Relaxed structures: TaMo6Cr

The Ta and Cr atoms of TaMo6Cr were arranged in different patterns on the sites that they share. All patterns used one cell of 24 atoms with 6 of these sites, and the atoms and the lattice relaxed.

TaMo6Cr (C2/m), Cmmm order, relaxed in r2SCAN:
{"group": "C2/m", "cell": {"a": 6.269, "b": 8.879, "c": 4.431, "beta": 90.03}, "sites": [["Cr", "2b", 0, 0.5, 0], ["Mo", "4e", 0.25, 0.25, 0], ["Mo", "4h", 0, 0.2509, 0.5], ["Mo", "4i", 0.2432, 0.5, 0.4999], ["Ta", "2a", 0, 0, 0]]}

TaMo6Cr (C2/m), Cmmm order, relaxed in PBEsol:
{"group": "C2/m", "cell": {"a": 6.225, "b": 8.823, "c": 4.403, "beta": 90.02}, "sites": [["Cr", "2b", 0, 0.5, 0], ["Mo", "4e", 0.25, 0.25, 0], ["Mo", "4h", 0, 0.2511, 0.5], ["Mo", "4i", 0.2435, 0.5, 0.5], ["Ta", "2a", 0, 0, 0]]}

TaMo6Cr (Cm), relaxed in PBEsol:
{"group": "Cm", "cell": {"a": 10.794, "b": 8.805, "c": 7.632, "beta": 90.08}, "sites": [["Cr", "2a", 0.1653, 0, 0.3331], ["Cr", "2a", 0.1673, 0.5, 0.3373], ["Cr", "2a", 0.3342, 0.5, 0.6628], ["Mo", "2a", 0.0822, 0, 0.6587], ["Mo", "2a", 0.0894, 0.5, 0.661], ["Mo", "2a", 0.2484, 0, 0.0046], ["Mo", "2a", 0.2495, 0.5, 0.002], ["Mo", "2a", 0.4143, 0.5, 0.3387], ["Mo", "2a", 0.4162, 0, 0.3348], ["Mo", "4b", 0.0006, 0.2489, 0.4987], ["Mo", "4b", 0.0848, 0.2492, 0.1735], ["Mo", "4b", 0.1675, 0.2512, 0.8318], ["Mo", "4b", 0.2492, 0.2548, 0.4969], ["Mo", "4b", 0.332, 0.2513, 0.1696], ["Mo", "4b", 0.416, 0.2536, 0.8296], ["Ta", "2a", 0.0005, 0.5, 0.0026], ["Ta", "2a", 0.3334, 0, 0.664], ["Ta", "2a", 0.4993, 0.5, 0.9999]]}

TaMo6Cr (C2/m), C2/m order, relaxed in PBEsol:
{"group": "C2/m", "cell": {"a": 10.783, "b": 8.814, "c": 7.631, "beta": 90.12}, "sites": [["Cr", "2b", 0, 0.5, 0], ["Cr", "4i", 0.165, 0.5, 0.329], ["Mo", "4f", 0.25, 0.25, 0.5], ["Mo", "4h", 0, 0.2536, 0.5], ["Mo", "4i", 0.0792, 0.5, 0.6664], ["Mo", "4i", 0.0868, 0, 0.6682], ["Mo", "4i", 0.2447, 0.5, 0.0023], ["Mo", "8j", 0.0835, 0.2581, 0.1667], ["Mo", "8j", 0.1664, 0.2512, 0.8333], ["Ta", "2a", 0, 0, 0], ["Ta", "4i", 0.168, 0, 0.3358]]}
